CuNiWO4 (Cmcm)

The starting structure is that of LiMnVO4 (Cmcm), with Mn replaced by Ni, Li replaced by Cu, and V replaced by W.

VASP relaxed the atoms and the lattice in PBE+U, with PBE PAW potentials (O, Ni_pv, Cu, W_sv), a 520 eV cutoff, Gaussian smearing of 0.05 eV, U = 6.2 eV on Ni d, U = 6.2 eV on W d and 4×4×3 k-points along the computed cell's own vectors. r2SCAN was run once at that geometry, with no U, from the same starting spins. The spins are collinear and spin–orbit coupling is left out, so no moment has an orbital part. An atom's moment is the part within a sphere round it, so the atoms' moments needn't add up to the cell's. In a test, such moments on V to Ni lay typically 0.2 to 0.4 μB from measured ordered moments. In a test, a search of spin orders like the one below ended with antiparallel spins for three in four known antiferromagnets, and with parallel ones for seven in eight ferromagnets.

Computing times, on virtual CPUs of a shared server
Method | k-points | Work | Runs | Total CPU time
PBE+U (VASP) | 4×4×3 | 1 cell of 28 atoms, relaxed | 13 | 7.7 h
r2SCAN (VASP) | 4×4×3 | 1 cell of 28 atoms, fixed geometry | 1 | 2.4 h
A total includes any relaxation, mostly from another method's geometry, and further runs for band edges, spin states, other properties or references, whose cells and meshes can differ.

The PBE+U formation energy is against the pure elements, each relaxed by the same method but with no U on Ni or W. It includes the fitted corrections of Wang et al. (2021) that the Materials Project uses: −0.687 eV for each O, −2.541 eV for each Ni and −4.438 eV for each W. In a test on known compounds, such values lay typically 0.05 eV per atom from measured enthalpies, and over 0.18 in one case of ten. It doesn't show whether the crystal is stable against other compounds.

The crystal is orthorhombic (Cmcm). Its 28-atom cell in fractional coordinates:
a, b, c = 5.379, 6.478, 9.591 Å; α, β, γ = 90°, 87.12°, 90°
O 0.6019 0.25 0.6312
O 0.8981 0.75 0.8688
O 0.6459 0.75 0.6166
O 0.8541 0.25 0.8834
O 0.4123 0.9925 0.8626
O 0.0877 0.4925 0.6374
O 0.0877 0.0075 0.6374
O 0.4123 0.5075 0.8626
O 0.1019 0.25 0.1312
O 0.3981 0.75 0.3688
O 0.1459 0.75 0.1166
O 0.3541 0.25 0.3834
O 0.9123 0.9925 0.3626
O 0.5877 0.4925 0.1374
O 0.5877 0.0075 0.1374
O 0.9123 0.5075 0.3626
Ni 0.75 0 0.75
Ni 0.75 0.5 0.75
Ni 0.25 0 0.25
Ni 0.25 0.5 0.25
Cu 0.2591 0.75 0.5803
Cu 0.2409 0.25 0.9197
Cu 0.7591 0.75 0.0803
Cu 0.7409 0.25 0.4197
W 0.2524 0.75 0.9159
W 0.2476 0.25 0.5841
W 0.7524 0.75 0.4159
W 0.7476 0.25 0.0841

Spin moments in μB, in the same order of atoms:
PBE+U: 0.06 0.06 0.02 0.02 −0.01 −0.01 −0.01 −0.01 −0.06 −0.06 −0.02 −0.02 0.01 0.01 0.01 0.01 1.79 1.79 −1.79 −1.79 −0.03 −0.03 0.03 0.03 0.88 0.88 −0.88 −0.88
r2SCAN: 0.11 0.11 0.04 0.04 0.01 0.01 0.01 0.01 −0.11 −0.11 −0.04 −0.04 −0.01 −0.01 −0.01 −0.01 1.63 1.63 −1.63 −1.63 −0.03 −0.03 0.03 0.03 0.69 0.69 −0.69 −0.69

Property | Method and value
Net spin moment of the 28-atom cell | PBE+U gives 0.00 μB, r2SCAN gives 0.01 μB
Formation energy | PBE+U gives −1.306 eV/atom
Volume | PBE+U gives 11.92 Å³ per atom

In PBE+U the state given has antiparallel spins that cancel, and a gap at the computed k-points. Its spins started with sizes of 3 μB on Ni and 0.6 μB on W. The cell was doubled to hold this order. The crystal was first relaxed from a start with parallel spins, and two other patterns of signs were then tried at that geometry. The lower lay 4 meV per atom of Ni or W below the first state, so it was relaxed in its turn and is the one given. The first had parallel spins, with a net moment of 12.00 μB for this cell. So small a difference leaves the true order open. The relaxation kept the symmetry of the atoms and their starting spins. Any distortions of under 0.02 Å were then averaged out.